Relaxed structures: MgAl2O4

The amount of Se in MgAl2O4 was varied, by putting it in place of one O atom in cells of 56 and 14 atoms. In each cell the atoms and the lattice relaxed.

MgAl2O4 (Fd-3m), relaxed in MS-PBEl (VASP):
{"group": "Fd-3m", "origin": 2, "cell": {"a": 8.143}, "sites": [["Al", "16d", 0, 0, 0.5], ["Mg", "8a", 0.125, 0.125, 0.125], ["O", "32e", 0.0136, 0.0136, 0.7364]]}

MgAl2O4 (Fd-3m), relaxed in r2SCAN+D3(BJ)+SOC (our DFT code):
{"group": "Fd-3m", "origin": 2, "cell": {"a": 8.061}, "sites": [["Al", "16d", 0, 0, 0.5], ["Mg", "8a", 0.125, 0.125, 0.125], ["O", "32e", 0.0135, 0.0135, 0.7365]]}

Se substituting for O in MgAl2O4 (Fd-3m), 3.12% Se, relaxed in HSE06 (our DFT code):
{"group": "R3m", "cell": {"a": 11.53, "c": 14.11}, "sites": [["Al", "3a", 0, 0, 0.8742], ["Al", "9b", 0.0891, 0.1782, 0.0346], ["Al", "9b", 0.1659, 0.083, 0.7096], ["Al", "9b", 0.1685, 0.337, 0.2063], ["Al", "18c", 0.0042, 0.2532, 0.3736], ["Mg", "3a", 0, 0, 0.3123], ["Mg", "3a", 0, 0, 0.5094], ["Mg", "9b", 0.1669, 0.3337, 0.5814], ["Mg", "9b", 0.1704, 0.3407, 0.8293], ["O", "3a", 0, 0, 0.643], ["O", "9b", 0.0748, 0.1497, 0.7878], ["O", "9b", 0.0968, 0.1936, 0.2983], ["O", "9b", 0.1486, 0.0743, 0.9613], ["O", "9b", 0.1684, 0.3367, 0.444], ["O", "9b", 0.1689, 0.3379, 0.9682], ["O", "9b", 0.1758, 0.0879, 0.4478], ["O", "18c", 0.0227, 0.2695, 0.1175], ["O", "18c", 0.0951, 0.4112, 0.2943], ["Se", "3a", 0, 0, 0.1427]]}

Se substituting for O in MgAl2O4 (Fd-3m), 3.12% Se, relaxed in PBEsol (our DFT code):
{"group": "R3m", "cell": {"a": 11.567, "c": 14.159}, "sites": [["Al", "3a", 0, 0, 0.8742], ["Al", "9b", 0.0889, 0.1778, 0.0348], ["Al", "9b", 0.166, 0.083, 0.7098], ["Al", "9b", 0.1685, 0.3371, 0.2062], ["Al", "18c", 0.0041, 0.2532, 0.3733], ["Mg", "3a", 0, 0, 0.3135], ["Mg", "3a", 0, 0, 0.5099], ["Mg", "9b", 0.1669, 0.3339, 0.5814], ["Mg", "9b", 0.1705, 0.341, 0.8294], ["O", "3a", 0, 0, 0.6433], ["O", "9b", 0.075, 0.1499, 0.788], ["O", "9b", 0.0967, 0.1935, 0.2978], ["O", "9b", 0.1487, 0.0743, 0.9614], ["O", "9b", 0.1683, 0.3365, 0.444], ["O", "9b", 0.1689, 0.3379, 0.9682], ["O", "9b", 0.1753, 0.0877, 0.4475], ["O", "18c", 0.0226, 0.2694, 0.1175], ["O", "18c", 0.0952, 0.4113, 0.2942], ["Se", "3a", 0, 0, 0.1436]]}

Se substituting for O in MgAl2O4 (Fd-3m), 3.12% Se, relaxed in r2SCAN (our DFT code):
{"group": "R3m", "cell": {"a": 11.543, "c": 14.122}, "sites": [["Al", "3a", 0, 0, 0.8742], ["Al", "9b", 0.0891, 0.1782, 0.0346], ["Al", "9b", 0.1659, 0.083, 0.7097], ["Al", "9b", 0.1686, 0.3372, 0.2063], ["Al", "18c", 0.0042, 0.2532, 0.3735], ["Mg", "3a", 0, 0, 0.3124], ["Mg", "3a", 0, 0, 0.5095], ["Mg", "9b", 0.1669, 0.3338, 0.5814], ["Mg", "9b", 0.1704, 0.3408, 0.8293], ["O", "3a", 0, 0, 0.643], ["O", "9b", 0.0749, 0.1497, 0.7879], ["O", "9b", 0.0969, 0.1937, 0.2983], ["O", "9b", 0.1487, 0.0743, 0.9613], ["O", "9b", 0.1684, 0.3367, 0.4441], ["O", "9b", 0.1689, 0.3378, 0.9682], ["O", "9b", 0.1756, 0.0878, 0.4477], ["O", "18c", 0.0228, 0.2696, 0.1175], ["O", "18c", 0.0952, 0.4113, 0.2943], ["Se", "3a", 0, 0, 0.1429]]}

Se substituting for O in MgAl2O4 (Fd-3m), 3.12% Se, relaxed in MS-PBEl (VASP):
{"group": "R3m", "cell": {"a": 11.626, "c": 14.228}, "sites": [["Al", "3a", 0, 0, 0.8741], ["Al", "9b", 0.0891, 0.1782, 0.0346], ["Al", "9b", 0.1659, 0.083, 0.7096], ["Al", "9b", 0.1684, 0.3369, 0.2064], ["Al", "18c", 0.0041, 0.2532, 0.3737], ["Mg", "3a", 0, 0, 0.3109], ["Mg", "3a", 0, 0, 0.5092], ["Mg", "9b", 0.1668, 0.3337, 0.5815], ["Mg", "9b", 0.1702, 0.3405, 0.8294], ["O", "3a", 0, 0, 0.6429], ["O", "9b", 0.0748, 0.1497, 0.7877], ["O", "9b", 0.0968, 0.1936, 0.2984], ["O", "9b", 0.1487, 0.0743, 0.9611], ["O", "9b", 0.1684, 0.3367, 0.4441], ["O", "9b", 0.1689, 0.3378, 0.9683], ["O", "9b", 0.1759, 0.088, 0.448], ["O", "18c", 0.0226, 0.2695, 0.1176], ["O", "18c", 0.095, 0.4111, 0.2944], ["Se", "3a", 0, 0, 0.1419]]}

Se substituting for O in MgAl2O4 (Fd-3m), 3.12% Se, relaxed in r2SCAN+D3(BJ)+SOC (our DFT code):
{"group": "R3m", "cell": {"a": 11.507, "c": 14.079}, "sites": [["Al", "3a", 0, 0, 0.8743], ["Al", "9b", 0.089, 0.178, 0.0348], ["Al", "9b", 0.166, 0.083, 0.7098], ["Al", "9b", 0.1686, 0.3373, 0.2062], ["Al", "18c", 0.0041, 0.2532, 0.3733], ["Mg", "3a", 0, 0, 0.3135], ["Mg", "3a", 0, 0, 0.5097], ["Mg", "9b", 0.1669, 0.3339, 0.5814], ["Mg", "9b", 0.1705, 0.341, 0.8292], ["O", "3a", 0, 0, 0.6431], ["O", "9b", 0.075, 0.15, 0.7881], ["O", "9b", 0.0968, 0.1937, 0.298], ["O", "9b", 0.1488, 0.0744, 0.9614], ["O", "9b", 0.1683, 0.3366, 0.4441], ["O", "9b", 0.1689, 0.3379, 0.968], ["O", "9b", 0.1752, 0.0876, 0.4475], ["O", "18c", 0.0226, 0.2695, 0.1175], ["O", "18c", 0.0951, 0.4115, 0.2942], ["Se", "3a", 0, 0, 0.1435]]}

Se substituting for O in MgAl2O4 (Fd-3m), 12.5% Se, relaxed in HSE06 (our DFT code):
14
Lattice="0.0131 4.1983 4.1983 4.1983 0.0131 4.1983 4.1983 4.1983 0.0131" pbc="T T T"
Al 1.098 1.098 1.098
Al 3.195 3.195 1.17
O 3.097 3.097 3.097
O 5.47 5.47 3.144
Al 3.195 1.17 3.195
Al 1.17 3.195 3.195
Mg 4.224 4.224 4.224
O 7.534 5.125 5.125
O 5.125 7.534 5.125
O 5.47 3.144 5.47
O 3.144 5.47 5.47
Mg 5.887 5.887 5.887
Se 7.234 7.234 7.234
O 5.125 5.125 7.534

Se substituting for O in MgAl2O4 (Fd-3m), 12.5% Se, relaxed in PBEsol (our DFT code):
14
Lattice="0.0157 4.2104 4.2104 4.2104 0.0157 4.2104 4.2104 4.2104 0.0157" pbc="T T T"
Al 1.105 1.105 1.105
Al 3.207 3.207 1.173
O 3.106 3.106 3.106
Al 3.207 1.173 3.207
Al 1.173 3.207 3.207
O 5.486 5.486 3.16
Mg 4.235 4.235 4.235
O 7.559 5.145 5.145
O 5.145 7.559 5.145
O 5.486 3.16 5.486
O 3.16 5.486 5.486
Mg 5.897 5.897 5.897
Se 7.253 7.253 7.253
O 5.145 5.145 7.559

Se substituting for O in MgAl2O4 (Fd-3m), 12.5% Se, relaxed in r2SCAN (our DFT code):
14
Lattice="0.0115 4.2031 4.2031 4.2031 0.0115 4.2031 4.2031 4.2031 0.0115" pbc="T T T"
Al 1.098 1.098 1.098
Al 3.199 3.199 1.17
O 3.101 3.101 3.101
O 5.476 5.476 3.147
Al 3.199 1.17 3.199
Al 1.17 3.199 3.199
Mg 4.229 4.229 4.229
O 7.542 5.129 5.129
O 5.129 7.542 5.129
O 5.476 3.147 5.476
O 3.147 5.476 5.476
Mg 5.893 5.893 5.893
Se 7.241 7.241 7.241
O 5.129 5.129 7.542

Se substituting for O in MgAl2O4 (Fd-3m), 12.5% Se, relaxed in LDA (ABINIT):
14
Lattice="0.0149 4.1605 4.1605 4.1605 0.0149 4.1605 4.1605 4.1605 0.0149" pbc="T T T"
Al 1.094 1.094 1.094
Al 3.172 3.172 1.16
O 3.069 3.069 3.069
O 5.423 5.423 3.124
Al 3.172 1.16 3.172
Al 1.16 3.172 3.172
Mg 4.185 4.185 4.185
O 7.47 5.082 5.082
O 5.082 7.47 5.082
O 5.423 3.124 5.423
O 3.124 5.423 5.423
Mg 5.819 5.819 5.819
Se 7.161 7.161 7.161
O 5.082 5.082 7.47

Se substituting for O in MgAl2O4 (Fd-3m), 12.5% Se, relaxed in MS-PBEl (VASP):
14
Lattice="0.0128 4.2342 4.2342 4.2342 0.0128 4.2342 4.2342 4.2342 0.0128" pbc="T T T"
Al 1.105 1.105 1.105
Al 3.221 3.221 1.179
O 3.123 3.123 3.123
Al 3.221 1.179 3.221
Al 1.179 3.221 3.221
O 5.515 5.515 3.17
Mg 4.26 4.26 4.26
O 7.597 5.169 5.169
O 5.169 7.597 5.169
O 5.515 3.17 5.515
O 3.17 5.515 5.515
Mg 5.944 5.944 5.944
Se 7.302 7.302 7.302
O 5.169 5.169 7.597

Se substituting for O in MgAl2O4 (Fd-3m), 12.5% Se, relaxed in r2SCAN+D3(BJ)+SOC (our DFT code):
14
Lattice="0.0113 4.1879 4.1879 4.1879 0.0113 4.1879 4.1879 4.1879 0.0113" pbc="T T T"
Al 1.096 1.096 1.096
Al 3.189 3.189 1.165
O 3.09 3.09 3.09
O 5.455 5.455 3.139
Al 3.189 1.165 3.189
Al 1.165 3.189 3.189
Mg 4.212 4.212 4.212
O 7.515 5.113 5.113
O 5.113 7.515 5.113
O 5.455 3.139 5.455
O 3.139 5.455 5.455
Mg 5.864 5.864 5.864
Se 7.21 7.21 7.21
O 5.113 5.113 7.515
